Relaxed structures: AlPO4

Biaxial strain was applied to AlPO4 in the (0001) plane. Positive strain is tensile. The atoms and the rest of the lattice relaxed, so that the only stress is the imposed one.

AlPO4 (P3121), relaxed in PBEsol (VASP):
{"group": "P3_121", "cell": {"a": 4.987, "c": 11.033}, "sites": [["Al", "3a", 0, 0.4677, "2/3"], ["O", "6c", 0.1263, 0.7101, 0.2685], ["O", "6c", 0.159, 0.7442, 0.7821], ["P", "3b", 0, 0.4678, "1/6"]]}

AlPO4 (P3121), -1.6% biaxial strain in the (0001) plane, relaxed in PBEsol (VASP):
{"group": "P3_121", "cell": {"a": 4.907, "c": 11.074}, "sites": [["Al", "3a", 0, 0.4641, "2/3"], ["O", "6c", 0.1168, 0.7023, 0.2705], ["O", "6c", 0.1471, 0.7358, 0.7853], ["P", "3b", 0, 0.4627, "1/6"]]}

AlPO4 (P3121), -0.8% biaxial strain in the (0001) plane, relaxed in PBEsol (VASP):
{"group": "P3_121", "cell": {"a": 4.947, "c": 11.054}, "sites": [["Al", "3a", 0, 0.4659, "2/3"], ["O", "6c", 0.1215, 0.7061, 0.2696], ["O", "6c", 0.153, 0.7398, 0.7838], ["P", "3b", 0, 0.4652, "1/6"]]}

AlPO4 (P3121), +0.8% biaxial strain in the (0001) plane, relaxed in PBEsol (VASP):
{"group": "P3_121", "cell": {"a": 5.027, "c": 11.006}, "sites": [["Al", "3a", 0, 0.4696, "2/3"], ["O", "6c", 0.131, 0.714, 0.2675], ["O", "6c", 0.1648, 0.7485, 0.7804], ["P", "3b", 0, 0.4703, "1/6"]]}

AlPO4 (P3121), +1.6% biaxial strain in the (0001) plane, relaxed in PBEsol (VASP):
{"group": "P3_121", "cell": {"a": 5.067, "c": 10.996}, "sites": [["Al", "3a", 0, 0.4721, "2/3"], ["O", "6c", 0.1369, 0.7189, 0.266], ["O", "6c", 0.1716, 0.7537, 0.7782], ["P", "3b", 0, 0.4733, "1/6"]]}

AlPO4 (P3121), +1.6% biaxial strain in the (0001) plane, other dimensions held, relaxed in PBEsol (VASP):
{"group": "P3_121", "cell": {"a": 5.067, "c": 11.033}, "sites": [["Al", "3a", 0, 0.4729, "2/3"], ["O", "6c", 0.1382, 0.7201, 0.2654], ["O", "6c", 0.1727, 0.7545, 0.7778], ["P", "3b", 0, 0.4739, "1/6"]]}
